Tetragonal Mg2NbPd2Au from first principles

Mg2NbPd2Au was derived from Mg2NbPd3 (P4/mmm) by replacing 33.3% of the Pd by Au in an ordered pattern.

Method
Structure relaxed by r2SCAN in a DFT program. Relaxed separately: PBEsol and the machine-learned potential PET-OMat-S.

Computing times, on virtual CPUs of a shared AMD EPYC server
Method | k-points | One run
r2SCAN | 8×8×8 | 1.8 min on 1 CPU
PBEsol | 8×8×8 | 76 s on 1 CPU
PET-OMat-S | n/a | under 1 s on 1 CPU
One run is the wall time to compute the 12-atom cell from scratch, at fixed geometry with those k-points, plus any analysis of its bands, orbitals and charges, which differs between methods.

The density of states is a broadened average over interpolated bands, and can be 20% or more from the value at the Fermi level itself.

Properties
Property | r2SCAN | PBEsol | PET-OMat-S
Formation energy (eV/atom) | −0.510 | −0.510 | −0.513
Volume per atom (Å³) | 16.23 | 15.99 | 16.65
Bulk modulus (GPa) | n/a | 129 | 112
Density of states within 0.4 eV of E_F (states/eV per atom) | 0.46 | 0.47 | n/a
Shear modulus (GPa) | n/a | 59 | 50
Debye temperature from elasticity (K) | n/a | 329 | 303

It has no band gap in r2SCAN.

Stability
At 0 K, r2SCAN finds no imaginary vibration at the zone centre.

Structure
The crystal is tetragonal (I4/mmm). Its primitive cell in extended XYZ format, in Å:
12
Lattice="-2.9182 0 -2.9182 2.9182 0 -2.9182 0 -11.4379 2.9182" pbc="T T T"
Mg 0 -3.92 0
Mg 0 -3.92 -2.918
Mg 0 -7.518 0
Mg 0 -7.518 -2.918
Nb 0 0 0
Nb 0 0 -2.918
Pd 1.459 -5.719 -1.459
Pd -1.459 -5.719 -1.459
Pd -1.459 -2.01 -1.459
Pd -1.459 -9.428 -1.459
Au 1.459 -2.006 -1.459
Au 1.459 -9.432 -1.459